Triclinic CsTaOI3Br from first principles

This crystal was derived from CsTaOCl4 (C2) by replacing 25% of the Cl by Br in an ordered pattern, then replacing Cl by I.

How was it computed?
We optimised the atoms and lattice with plane-wave rVV10 in the DFT code. We then ran the hybrid RS-DDH+SOC on the result. For comparison we relaxed it with the hybrid HSE06+D3(BJ).

Computing times, on virtual CPUs of a shared AMD EPYC server
Method | k-points | One run
rVV10 | 7×7×4 | 2.1 min on 1 CPU
r2SCAN+D3(BJ) | 7×7×4 | 1.8 min on 1 CPU
RS-DDH+SOC | 4×4×2 | 3.9 min on 4 CPUs
HSE06+D3(BJ) | 4×4×2 | 2.2 min on 1 CPU
One run is the wall time to compute the 7-atom cell from scratch, at fixed geometry with those k-points, plus any analysis of its bands, orbitals and charges, which differs between methods. One run of RS-DDH+SOC leaves out the run for its permittivity. Semilocal runs correct the energies, forces and stresses of HSE06+D3(BJ) for a coarse k-mesh, and a single run's time leaves them out.

The formation energy's elemental references include the Br2 molecule and the I2 molecule. HSE06+D3(BJ): In tests on layered crystals, this functional made a layer's own lattice about 1% too small, and put the layers about 3% too close. RS-DDH is a range-separated dielectric-dependent hybrid on PBE, with a quarter of exact exchange within the Thomas-Fermi range and a share 1/ε∞ beyond it. By the cell's electronic permittivity in r2SCAN, 1/ε∞ is 19.8%. The HSE06+D3(BJ) k-mesh is coarse, which can put its gap about 0.05 eV off. The geometry comes from the rVV10 functional, which tends to make lattice constants too large, by up to about 3%.

Where are the atoms?
data_CsTaOI3Br
_symmetry_space_group_name_H-M 'P1'
_symmetry_Int_Tables_number 1
_cell_length_a 3.983
_cell_length_b 7.319
_cell_length_c 8.896
_cell_angle_alpha 70.46
_cell_angle_beta 90
_cell_angle_gamma 74.26
loop_
_atom_site_label
_atom_site_fract_x
_atom_site_fract_y
_atom_site_fract_z
O1 0.9948 0.0009 0.5047
Br1 0.37 0.2674 0.642
I1 0.6458 0.7123 0.3553
I2 0.3428 0.3165 0.204
I3 0.6598 0.6808 0.8042
Cs1 0.9895 0.0219 0.9862
Ta1 0.4656 0.0003 0.5036

What does the calculation predict?
Property | Method and value
Band gap (eV) | rVV10 gives 0.88, HSE06+D3(BJ) gives 1.88, RS-DDH+SOC gives 2.04
Formation energy (eV/atom) | rVV10 gives −1.654, HSE06+D3(BJ) gives −1.660
Volume per atom (Å³) | rVV10 gives 33.44, HSE06+D3(BJ) gives 31.93
Bulk modulus (GPa) | rVV10 gives 20, HSE06+D3(BJ) gives 19

In rVV10 the gap is indirect; the valence edge is mainly I p; the conduction edge is mainly Ta d.

What is known of its stability?
At 0 K, rVV10 finds no imaginary vibration at the zone centre.